Relaxed structures from a DFT study of B on Ca's site in CaF2 (Fm-3m)

They can include metastable forms and reference structures, such as a clean host or a free molecule. Learned potentials proposed many of the starting structures, and made any amorphous part.

A periodic cell (1 B, 19 Ca and 40 F atoms, net moment 1 μB), relaxed in DD-RSH-CAM:
60
Lattice="-2.7192 5.4383 8.1575 8.1575 5.4383 2.7192 -8.1575 5.4383 -2.7192" pbc="T T T"
F -4.315 4.087 -1.415
F -6.065 7.526 -0.711
Ca -2.823 2.747 -0.156
Ca -2.65 8.186 -0.06
Ca -5.377 5.565 0.035
B 0.132 0.824 0.792
F -1.385 3.756 1.319
F -4.106 4.085 1.286
F -3.979 6.793 1.31
F 3.958 6.784 1.345
F 1.299 7.211 1.295
F -4.108 9.539 1.329
F 0.805 10.594 1.277
F 1.327 4.408 1.371
F -1.266 6.51 1.504
F -6.808 6.714 1.508
F -1.569 9.121 1.642
Ca -2.728 5.307 2.668
Ca 2.784 5.445 2.728
Ca -5.356 8.096 2.678
Ca -2.705 10.761 2.696
Ca 0.146 2.829 2.794
Ca -0.108 8.033 2.847
F 6.937 6.068 3.395
F -3.972 6.733 3.944
F -9.331 9.337 3.932
F 1.37 9.454 3.923
F -1.371 12.257 3.858
F -1.313 4.123 4.019
F -4.049 9.485 4.048
F -4.15 12.186 4.04
F 1.429 4.07 4.134
F 1.425 6.731 4.071
F 4.239 6.814 4.069
F -6.674 9.475 4.066
F -1.366 9.529 4.192
F -1.289 6.817 4.441
Ca 0.08 5.296 5.434
Ca 2.741 8.129 5.379
Ca -2.822 8.192 5.434
Ca 0.035 10.801 5.413
Ca -5.431 10.879 5.389
Ca -2.705 13.599 5.421
F -4.365 7.071 6.485
F 4.101 9.44 6.693
F 1.401 9.481 6.734
F -1.305 12.076 6.705
F -6.583 12.206 6.712
F 1.14 6.79 6.784
F -1.363 9.311 6.847
F -4.151 9.625 6.789
F -3.973 12.236 6.804
F 1.436 12.179 6.801
F -1.97 6.686 7.784
Ca 0.062 13.503 8.007
Ca -2.726 10.884 8.114
Ca 2.799 10.853 8.134
Ca 0.102 8.255 8.255
F 4.008 9.4 9.337
F 1.39 9.574 9.499

A periodic cell (1 B, 19 Ca and 40 F atoms, charge -1), relaxed in DD-RSH-CAM:
60
Lattice="-2.7192 5.4383 8.1575 8.1575 5.4383 2.7192 -8.1575 5.4383 -2.7192" pbc="T T T"
F -4.087 6.853 -1.342
Ca -2.721 2.715 -0.015
Ca -5.415 5.394 -0.022
Ca 0 5.425 0.017
Ca -2.675 8.213 0.029
F 0.022 10.862 0.118
F -6.797 6.811 1.202
F -4.086 4.086 1.326
F -1.366 4.133 1.317
F -4.083 6.804 1.329
F 1.357 3.993 1.401
F 4.039 4.157 1.411
F 1.32 6.698 1.379
F -1.345 6.762 1.405
F 4.018 6.814 1.354
F -4.171 9.546 1.357
F -1.574 9.334 1.609
F 1.59 9.267 1.6
Ca -0.092 2.736 2.716
Ca -2.724 5.461 2.693
Ca 2.684 5.463 2.737
Ca -5.434 8.174 2.682
Ca -0.015 8.181 2.739
Ca -2.719 10.9 2.712
F -9.301 9.325 3.897
F -1.382 4.123 4.006
F -4.066 6.833 3.993
F 1.308 4.07 4.085
F 1.321 6.801 4.104
F 3.984 6.808 4.077
F -6.705 9.563 4.075
F -4.067 9.552 4.065
F -4.103 12.272 4.093
F -1.367 6.82 4.229
F -1.354 9.563 4.176
F 1.354 9.55 4.18
F -1.353 12.262 4.176
F 6.57 7.005 4.279
Ca 0.024 5.376 5.428
Ca -2.787 8.221 5.409
Ca 2.72 8.184 5.44
Ca -5.418 10.917 5.45
Ca -0.002 10.893 5.458
Ca -2.726 13.63 5.48
F -4.23 7.014 6.619
F 4.093 9.558 6.719
F 1.373 12.27 6.74
F 1.297 6.845 6.802
F -1.318 9.419 6.834
F -6.709 9.564 6.768
F -4.031 9.596 6.777
F 1.398 9.573 6.846
F -4.064 12.214 6.841
F -1.35 12.143 6.854
F -1.424 6.697 7.051
Ca 0.124 8.279 8.217
Ca 2.772 10.919 8.184
Ca -0.005 13.592 8.165
B -1.785 6.306 8.399
F 3.89 9.356 9.324

A periodic cell (1 B, 19 Ca and 40 F atoms, charge -2, net moment 1 μB), relaxed in DD-RSH-CAM:
60
Lattice="-2.7192 5.4383 8.1575 8.1575 5.4383 2.7192 -8.1575 5.4383 -2.7192" pbc="T T T"
F -8.064 5.504 -2.498
B -7.177 6.306 -2.023
F -4.022 6.854 -1.328
Ca -2.71 2.69 -0.019
Ca -5.388 5.389 -0.045
Ca 0.004 5.429 0.002
Ca -2.689 8.212 0.002
F -6.786 6.822 1.224
F -4.076 4.064 1.319
F -1.371 4.143 1.308
F -4.092 6.802 1.333
F -1.379 6.77 1.319
F 3.987 6.803 1.349
F 1.357 4.038 1.418
F 4.014 4.125 1.39
F 1.284 6.689 1.387
F -4.181 9.53 1.355
F -1.58 9.34 1.596
F 1.614 9.186 1.681
Ca -0.091 2.745 2.691
Ca 2.654 5.448 2.725
Ca -2.734 5.454 2.672
Ca -5.452 8.167 2.691
Ca -0.041 8.155 2.735
Ca -2.735 10.872 2.737
F -9.326 9.343 3.892
F -1.411 4.11 4.003
F -4.093 6.804 3.995
F -1.41 6.79 4.019
F 1.291 4.089 4.106
F 1.287 6.817 4.113
F 3.937 6.78 4.066
F -6.713 9.541 4.087
F -4.063 9.52 4.073
F -4.047 12.256 4.08
F -1.35 9.535 4.181
F 1.359 9.57 4.203
F -1.33 12.241 4.194
F 6.46 7.03 4.356
Ca 2.716 8.172 5.434
Ca -5.403 10.901 5.447
Ca -0.028 5.445 5.478
Ca -2.726 8.147 5.462
Ca -0.004 10.894 5.474
Ca -2.713 13.634 5.466
F -4.269 6.975 6.609
F -1.182 6.994 6.614
F 4.071 9.546 6.713
F 1.449 6.814 6.813
F -6.683 9.542 6.775
F 1.377 9.539 6.846
F -4.024 9.565 6.779
F -4.04 12.208 6.795
F 1.364 12.26 6.753
F -1.327 9.578 6.852
F -1.349 12.21 6.866
Ca 0.031 8.177 8.153
Ca 2.734 10.891 8.177
Ca -0.019 13.633 8.166
F 3.899 9.365 9.329

A periodic cell (1 B, 19 Ca and 40 F atoms, charge -3, net moment 2 μB), relaxed in DD-RSH-CAM:
60
Lattice="-2.7192 5.4383 8.1575 8.1575 5.4383 2.7192 -8.1575 5.4383 -2.7192" pbc="T T T"
B -7.156 6.435 -1.69
Ca -2.72 2.709 -0.071
Ca -2.725 8.191 -0.062
Ca -5.461 5.403 -0.043
F -1.398 6.784 1.225
F -4.096 4.049 1.287
F -1.389 4.175 1.256
F 1.263 6.699 1.33
F -4.093 6.792 1.291
F 3.991 6.786 1.343
F -4.19 9.517 1.322
F 1.308 4.123 1.371
F 3.992 4.097 1.357
F -6.78 6.818 1.452
F -1.601 9.338 1.487
F 1.74 9.078 1.698
F 0.267 11.151 2.04
Ca -2.742 5.437 2.61
Ca -0.066 2.695 2.672
Ca 2.63 5.44 2.677
Ca -5.44 8.157 2.676
Ca -0.039 8.208 2.676
Ca -2.692 10.876 2.687
F -1.448 6.798 3.861
F -9.343 9.362 3.874
F -1.409 4.116 3.973
F 3.881 6.745 4.037
F -4.105 6.783 3.964
F -6.712 9.508 4.046
F -4.05 9.514 4.03
F -4.027 12.247 4.035
F 1.295 4.078 4.069
F 1.254 6.803 4.051
F -1.367 9.539 4.123
F 1.345 9.534 4.2
F -1.341 12.24 4.197
F 6.321 7.161 4.386
Ca -0.018 5.432 5.418
Ca -2.721 8.136 5.413
Ca 2.695 8.143 5.405
Ca -5.389 10.894 5.405
Ca -2.708 13.638 5.426
Ca 0.002 10.872 5.462
F -1.018 7.131 6.322
F -4.271 6.95 6.571
F -6.658 9.54 6.725
F 4.063 9.531 6.688
F -4.026 9.55 6.729
F -4.005 12.207 6.722
F 1.487 6.748 6.765
F 1.365 9.5 6.832
F -1.362 9.603 6.816
F -6.662 12.246 6.762
F -1.335 12.228 6.833
F 1.369 12.234 6.817
Ca -0.086 8.074 8.149
Ca -2.719 10.872 8.122
Ca 0.001 13.625 8.129
Ca 2.709 10.855 8.154
F 3.92 9.377 9.324

A periodic cell (1 B, 19 Ca and 40 F atoms, charge -4, net moment 1 μB), relaxed in DD-RSH-CAM:
60
Lattice="-2.7192 5.4383 8.1575 8.1575 5.4383 2.7192 -8.1575 5.4383 -2.7192" pbc="T T T"
F -5.643 7.882 -0.267
Ca -2.73 2.714 -0.065
Ca -5.596 5.614 0.034
Ca -2.983 8.165 -0.019
F -1.628 6.571 0.898
F -4.085 4.121 1.248
F -1.364 4.09 1.26
F 1.226 4.162 1.28
F -4.23 9.705 1.299
F -4.156 6.759 1.428
F 1.114 6.788 1.371
B 0.193 11.072 1.441
F -6.888 6.842 1.625
F 1.889 9.198 1.703
F -2.075 8.742 1.941
Ca -2.688 5.444 2.575
Ca 2.581 5.468 2.644
Ca -5.412 8.212 2.629
Ca 0.085 2.632 2.689
Ca 0.005 8.435 2.67
Ca -2.499 10.795 2.679
F -1.353 6.756 3.885
F 3.919 6.888 3.897
F -9.335 9.369 3.851
F -4.022 12.223 3.878
F -1.397 4.081 3.959
F -4.042 6.758 4.019
F -6.716 9.538 3.96
F -4.024 9.479 4.015
F 1.262 4.175 4.06
F 1.291 6.883 4.064
F 1.391 9.589 4.242
F -1.374 12.216 4.24
F 6.468 7.104 4.334
F -1.324 9.505 4.296
Ca -5.325 10.845 5.311
Ca -0.028 5.473 5.383
Ca -2.718 8.078 5.403
Ca 2.736 8.148 5.374
Ca -2.707 13.629 5.397
Ca 0.003 10.862 5.537
F -1.142 6.995 6.52
F -3.878 12.079 6.485
F -4.275 6.899 6.62
F -6.526 9.419 6.565
F -3.962 9.478 6.715
F 4.096 9.526 6.688
F -6.641 12.093 6.671
F 1.457 6.765 6.75
F 1.392 9.477 6.839
F -1.308 9.536 6.88
F -1.259 12.219 6.891
F 1.442 12.251 6.857
Ca -2.75 10.87 8.061
Ca 0.051 13.656 8.113
Ca 2.73 10.841 8.161
Ca -0.099 8.065 8.267
F 3.825 9.232 9.337
F 1.267 9.605 9.438
F 1.208 12.2 9.454

A periodic cell (1 B, 19 Ca and 40 F atoms, charge -5, net moment 2 μB), relaxed in DD-RSH-CAM:
60
Lattice="-2.7192 5.4383 8.1575 8.1575 5.4383 2.7192 -8.1575 5.4383 -2.7192" pbc="T T T"
B -7.186 5.434 -1.696
F -5.676 7.862 -0.22
Ca -2.873 8.201 -0.056
Ca -2.91 2.674 -0.036
Ca -5.421 5.451 0.031
F -1.501 4.141 1.106
F -1.49 6.73 1.104
F 1.14 4.116 1.289
F 1.154 6.769 1.287
F -4.244 9.609 1.312
F -4.07 4.118 1.421
F -4.061 6.797 1.419
F -6.888 6.715 1.584
F -1.77 9.205 1.615
F 2.51 8.461 2.506
Ca 0.144 2.411 2.579
Ca 2.551 5.425 2.632
Ca -2.676 5.456 2.604
Ca -5.508 8.167 2.596
Ca 0.144 8.457 2.584
Ca -2.708 10.88 2.67
F -9.269 9.268 3.709
F -1.424 4.11 3.893
F -1.408 6.849 3.856
F -4.098 6.778 4.003
F -4.068 9.495 3.952
F -6.705 9.588 3.988
F -4.058 12.26 3.969
F 1.225 4.092 4.063
F 3.91 6.721 4.054
F 1.245 6.767 4.078
F -1.404 9.594 4.183
F -1.375 12.227 4.166
F 6.393 7.097 4.314
F 1.232 9.575 4.291
Ca 2.647 8.174 5.322
Ca -5.377 10.89 5.315
Ca -0.048 5.438 5.371
Ca -2.729 8.132 5.381
Ca -2.729 13.652 5.39
Ca -0.056 10.887 5.586
F -1.146 7.023 6.419
F -4.326 7.02 6.595
F -3.968 9.609 6.582
F -4.012 12.219 6.616
F 4.063 9.534 6.72
F -6.567 9.55 6.652
F -6.596 12.16 6.697
F 1.435 6.814 6.753
F 1.381 9.537 6.83
F -1.395 12.209 6.844
F -1.358 9.528 6.864
F 1.349 12.308 6.864
Ca -2.805 10.88 8.066
Ca 2.676 10.893 8.151
Ca -0.177 7.888 8.323
Ca -0.164 13.853 8.327
F 3.852 9.364 9.323
F 1.247 9.571 9.445
F 1.244 12.143 9.476

A periodic cell (1 B, 19 Ca and 40 F atoms, charge -5), relaxed in DD-RSH-CAM:
60
Lattice="-2.7192 5.4383 8.1575 8.1575 5.4383 2.7192 -8.1575 5.4383 -2.7192" pbc="T T T"
B -7.107 5.436 -1.639
F -5.686 7.838 -0.229
Ca -2.881 8.188 -0.057
Ca -2.92 2.683 -0.033
Ca -5.481 5.453 -0.015
F -1.509 4.145 1.106
F -1.508 6.712 1.097
F 1.135 4.106 1.28
F 3.978 6.699 1.338
F 1.144 6.79 1.277
F -4.237 9.603 1.306
F -4.083 4.133 1.418
F -4.076 6.787 1.419
F -6.888 6.732 1.621
F -1.741 9.221 1.557
F 2.502 8.49 2.495
Ca 0.147 2.384 2.599
Ca 2.539 5.425 2.628
Ca -2.683 5.457 2.605
Ca -5.504 8.172 2.599
Ca 0.147 8.486 2.614
Ca -2.685 10.88 2.66
F -9.334 9.284 3.727
F -1.442 4.118 3.906
F -1.42 6.858 3.857
F -4.073 9.499 3.941
F -4.103 6.78 4.011
F -6.719 9.587 3.978
F -4.065 12.253 3.96
F 1.223 4.096 4.069
F 3.92 6.732 4.051
F 1.246 6.759 4.085
F -1.386 12.237 4.148
F 6.425 7.069 4.247
F -1.411 9.591 4.174
F 1.236 9.558 4.331
Ca 2.655 8.169 5.328
Ca -5.374 10.891 5.311
Ca -0.064 5.437 5.383
Ca -2.744 8.147 5.366
Ca -2.745 13.636 5.374
Ca -0.053 10.884 5.588
F -1.216 6.997 6.434
F -4.307 7.007 6.617
F -6.523 9.532 6.644
F -3.953 9.618 6.579
F -4.006 12.224 6.615
F 1.419 6.812 6.741
F 4.053 9.53 6.73
F -6.561 12.167 6.698
F -1.354 9.516 6.85
F 1.384 9.539 6.843
F -1.396 12.207 6.824
F 1.352 12.309 6.876
Ca -2.794 10.88 8.065
Ca 2.67 10.893 8.159
Ca -0.144 7.853 8.316
Ca -0.131 13.895 8.32
F 3.876 9.385 9.349
F 1.266 9.572 9.464

A periodic cell (20 Ca and 40 F atoms), relaxed in DD-RSH-CAM:
60
Lattice="-2.7192 5.4383 8.1575 8.1575 5.4383 2.7192 -8.1575 5.4383 -2.7192" pbc="T T T"
F -4.069 4.098 -1.329
F -6.801 6.816 -1.338
F -4.078 6.818 -1.331
Ca 0.01 0.029 0.024
Ca -2.714 2.736 0.028
Ca -5.437 5.453 0.026
Ca 0.006 5.456 0.026
Ca -2.709 8.18 0.037
F -4.07 4.106 1.389
F -1.351 4.095 1.386
F 1.368 4.094 1.389
F 4.088 4.09 1.389
F -6.789 6.816 1.383
F -4.076 6.819 1.386
F -1.355 6.81 1.381
F 1.361 6.817 1.386
F 4.086 6.809 1.387
F -4.075 9.543 1.387
F -1.348 9.537 1.392
F 1.359 9.529 1.387
Ca 0.004 2.741 2.747
Ca -2.708 5.463 2.743
Ca 2.723 5.46 2.747
Ca -5.434 8.181 2.748
Ca 0.006 8.17 2.749
Ca -2.714 10.9 2.746
F -1.356 4.102 4.108
F 1.361 4.095 4.104
F -4.071 6.815 4.102
F -1.351 6.817 4.108
F 1.363 6.814 4.107
F 4.077 6.823 4.107
F 6.796 6.817 4.109
F -9.508 9.531 4.105
F -6.79 9.539 4.107
F -4.07 9.534 4.106
F -1.351 9.544 4.108
F 1.367 9.535 4.109
F -4.071 12.255 4.108
F -1.351 12.26 4.109
Ca 0.012 5.46 5.472
Ca -2.711 8.179 5.467
Ca 2.725 8.178 5.464
Ca -5.435 10.896 5.464
Ca 0.009 10.897 5.467
Ca -2.713 13.613 5.472
F -4.072 6.826 6.821
F -1.35 6.817 6.815
F 1.371 6.825 6.828
F -4.073 9.543 6.824
F -1.351 9.538 6.828
F 1.369 9.541 6.828
F 4.089 9.534 6.825
F -4.073 12.26 6.825
F -1.349 12.254 6.828
F 1.367 12.259 6.827
Ca 0.004 8.178 8.18
Ca 2.728 10.898 8.187
Ca 0.012 13.619 8.19
F 4.085 9.541 9.546
